Trigonal Hg3Zn2Se5 from first principles

The starting structure is that of HgSe (F-43m), with 2/5 of the Hg replaced by Zn in one ordered arrangement.

Method
Our DFT code relaxed the cell in r2SCAN, with our DFT code's soft PAW datasets, plane waves to 500 eV, Gaussian smearing of 0.02 eV. That geometry also served for the hybrid HSE06 (VASP). A copy was also relaxed with PBEsol (our DFT code) and the machine-learned potential SevenNet-0.

Computing times, on virtual CPUs of a shared AMD EPYC server
Method | k-points | One run
r2SCAN (our DFT code) | 6×6×6 | 2.2 min on 1 CPU
PBEsol (our DFT code) | 6×6×6 | 79 s on 1 CPU
r2SCANh (VASP) | 4×4×4 | not given
HSE06 (VASP) | 4×4×4 | not given
SevenNet-0 | n/a | under 1 s on 1 CPU
One run is the wall time to compute the 10-atom cell from scratch, at fixed geometry with those k-points, plus any analysis of its bands, orbitals and charges, which differs between methods.

Spin-orbit coupling is left out of the properties listed below, though the crystal holds Hg.

Properties
Property | r2SCAN | HSE06 | PBEsol | SevenNet-0
Band gap (eV) | 0.00 | 0.38 | 0.00 | n/a
Formation energy (eV/atom) | −0.459 | n/a | −0.362 | −0.390
Volume per atom (Å³) | 26.71 | n/a | 26.16 | 27.83
Bulk modulus (GPa) | n/a | n/a | n/a | 47
Highest TO phonon at Γ (cm⁻¹) | 222 | n/a | 220 | 198

It has no band gap in r2SCAN. The force field Stillinger-Weber disagrees on the highest TO phonon at Γ, giving 319 cm⁻¹. mBJ in the program VASP has no result, as it failed a test of convergence.

Stability
At 0 K, r2SCAN finds no imaginary vibration at the zone centre.

Structure
The crystal is trigonal (R3m). Its primitive cell in extended XYZ format, in Å:
10
Lattice="-4.208 0 0 2.104 -3.6443 0 2.104 1.2148 17.418" pbc="T T T"
Zn 0 -2.43 17.253
Zn 2.104 -1.215 14.081
Se 2.104 -1.215 16.535
Se 0 0 13.364
Se 0 -2.43 9.649
Se -2.104 -1.215 5.955
Se 0 0 2.274
Hg 0 0 10.712
Hg 0 -2.43 7.011
Hg -2.104 -1.215 3.32

Zn has 4 Se at 2.44 to 2.53 Å; Hg has 4 Se at 2.64 to 2.65 Å.